Relaxed structures: LaNi2As2

Films of LaNi2As2 with (100) faces were cut to different thicknesses. Each has the bulk's composition, and bare surfaces. Indices refer to the conventional cell of the ordered crystal (P4/nmm). The in-plane lattice was held at the bulk's, and all atoms relaxed.

LaNi2As2 (P4/nmm), relaxed in PBEsol (Quantum ESPRESSO):
{"group": "P4/nmm", "origin": 2, "cell": {"a": 4.214, "c": 9.373}, "sites": [["As", "2a", 0.25, 0.75, 0], ["As", "2c", 0.25, 0.25, 0.3723], ["La", "2c", 0.25, 0.25, 0.7468], ["Ni", "2b", 0.25, 0.75, 0.5], ["Ni", "2c", 0.25, 0.25, 0.117]]}

The (100) surface of LaNi2As2 (P4/nmm), 4.2 Å film, relaxed in PBEsol (Quantum ESPRESSO):
10
Lattice="4.213 0 0 0 9.3711 0 0 0 15.1043" pbc="T T F"
As 2.107 0.078 6.197
As 0 3.388 6.449
La 0 7.243 6.624
Ni 0 1.025 6.713
Ni 2.107 4.405 6.941
Ni 0 4.966 8.164
Ni 2.107 8.346 8.392
La 2.107 2.128 8.48
As 2.107 5.983 8.655
As 0 9.293 8.907

The (100) surface of LaNi2As2 (P4/nmm), 6.3 Å film, relaxed in PBEsol (Quantum ESPRESSO):
15
Lattice="4.213 0 0 0 9.3711 0 0 0 17.2085" pbc="T T F"
As 2.107 9.331 6.247
As 0 3.488 6.505
Ni 0 1.067 6.566
La 0 7.072 6.552
Ni 2.107 4.536 6.908
La 2.107 2.269 8.604
Ni 0 4.738 8.604
As 2.107 6.071 8.604
Ni 2.107 8.431 8.604
As 0 9.369 8.604
Ni 2.107 4.536 10.3
Ni 0 1.067 10.642
As 0 3.488 10.704
La 0 7.072 10.657
As 2.107 9.331 10.961

The (100) surface of LaNi2As2 (P4/nmm), 8.4 Å film, relaxed in PBEsol (Quantum ESPRESSO):
20
Lattice="4.213 0 0 0 9.3711 0 0 0 19.3128" pbc="T T F"
As 2.107 9.336 6.228
As 0 3.5 6.446
Ni 0 1.053 6.554
La 0 7.017 6.618
Ni 2.107 4.541 6.891
La 2.107 2.285 8.528
Ni 0 4.717 8.501
Ni 2.107 8.323 8.499
As 0 9.359 8.609
As 2.107 5.935 8.741
As 0 3.436 10.572
As 2.107 0.012 10.703
Ni 0 1.048 10.814
Ni 2.107 4.654 10.811
La 0 7.086 10.784
Ni 0 4.831 12.422
La 2.107 2.354 12.695
Ni 2.107 8.318 12.758
As 2.107 5.871 12.867
As 0 0.035 13.084
